Computed properties of TaW2Mo3C6 (P3m1)

This crystal was derived from NbW2Mo3C6 (P3m1; itself made from WC by substitution) by replacing Nb by Ta.

Method
Structure relaxed by r2SCAN in the program VASP. Relaxed separately: the machine-learned potential MACE-MPA-0.

Computing times, on virtual CPUs of a shared server
Method | k-points | One run
r2SCAN (VASP) | 12×12×2 | not given
r2SCAN (GPAW) | 12×12×2 | 2.3 min on 8 CPUs
revTPSS (VASP) | 12×12×2 | not given
MACE-MPA-0 | n/a | under 1 s on 1 CPU
One run is the wall time to compute the 12-atom cell from scratch, at fixed geometry with those k-points, plus any analysis of its bands, orbitals and charges, which differs between methods.

The density of states is a broadened average over interpolated bands, and can be 20% or more from the value at the Fermi level itself. The formation energy's elemental references include diamond-cubic C.

Structure
The crystal is trigonal (P3m1). Its primitive cell in extended XYZ format, in Å:
12
Lattice="1.467 2.5409 0 1.467 -2.5409 0 0 0 -17.041" pbc="T T T"
C 1.467 0.847 -1.376
C 1.467 0.847 -4.178
C 1.467 0.847 -7.188
C 1.467 0.847 -9.979
C 1.467 0.847 -12.793
C 1.467 0.847 -15.609
Ta 0 0 -5.684
Mo 0 0 -17.022
Mo 0 0 -8.546
Mo 0 0 -14.205
W 0 0 -2.81
W 0 0 -11.376

Properties
Property | Method and value
Formation energy (eV/atom) | r2SCAN gives −0.225, MACE-MPA-0 gives −0.126
Volume per atom (Å³) | r2SCAN gives 10.59, MACE-MPA-0 gives 10.49
Bulk modulus (GPa) | MACE-MPA-0 gives 400
Density of states within 0.4 eV of E_F (states/eV per atom) | r2SCAN gives 0.27

It has no band gap in r2SCAN.

Stability
At 0 K, MACE-MPA-0 finds no imaginary vibration in a supercell of 48 atoms.